Tetragonal Pt4Zn3Al from first principles

The starting structure is a calculated one from the Alexandria database (agm005982209).

r2SCAN: meta-GGA DFT (our DFT code), gave the structure
HSE06: hybrid DFT (our DFT code), relaxed for itself
PBEsol: plane-wave DFT (our DFT code), relaxed for itself
SevenNet-0: machine-learned potential, relaxed for itself

Computing times, on virtual CPUs of a shared AMD EPYC server
Method | k-points | One run
r2SCAN (our DFT code) | 9×9×9 | 59 s on 1 CPU
PBEsol (our DFT code) | 9×9×9 | 44 s on 1 CPU
TM (VASP) | 9×9×9 | not given
r2SCAN+SOC (our DFT code) | 9×9×9 | 62 s on 2 CPUs
HSEsol (our DFT code) | 7×7×7 | 61 s on 6 CPUs
HSE06 (our DFT code) | 7×7×7 | 46 s on 6 CPUs
SevenNet-0 | n/a | under 1 s on 1 CPU
One run is the wall time to compute the 8-atom cell from scratch, at fixed geometry with those k-points, plus any analysis of its bands, orbitals and charges, which differs between methods.

HSE06 tends to make a metal's bands too wide and its moments too large, so a GGA is often nearer to measurement. The density of states is a broadened average over interpolated bands, and can be 20% or more from the value at the Fermi level itself.

The crystal is tetragonal, I4/mmm (No. 139), with a = 4.026 Å, c = 13.995 Å. Its sites are Al 2b (0, 0, 1/2); Zn 2a (0, 0, 0), 4e (0, 0, 0.2484); Pt 8g (0, 1/2, 0.1221).

At 0 K, PBEsol finds no imaginary vibration at the zone centre.

Formation energy (eV/atom): r2SCAN gives −0.755, HSE06 gives −0.863, PBEsol gives −0.699, SevenNet-0 gives −0.675
Volume per atom (Å³): r2SCAN gives 14.18, HSE06 gives 14.26, PBEsol gives 14.01, SevenNet-0 gives 14.77
Bulk modulus (GPa): r2SCAN gives 200, HSE06 gives 191, PBEsol gives 204, SevenNet-0 gives 171
Density of states at E_F (states/eV per atom): r2SCAN gives 0.20, HSE06 gives 0.18, PBEsol gives 0.21
Shear modulus (GPa): r2SCAN gives 80, HSE06 gives 82, PBEsol gives 81, SevenNet-0 gives 26
Debye temperature from elasticity (K): r2SCAN gives 321, HSE06 gives 325, PBEsol gives 322, SevenNet-0 gives 188
Highest phonon at Γ (cm⁻¹): HSE06 gives 305, PBEsol gives 308, SevenNet-0 gives 288

It has no band gap in r2SCAN. It has none in HSEsol or HSE06 either.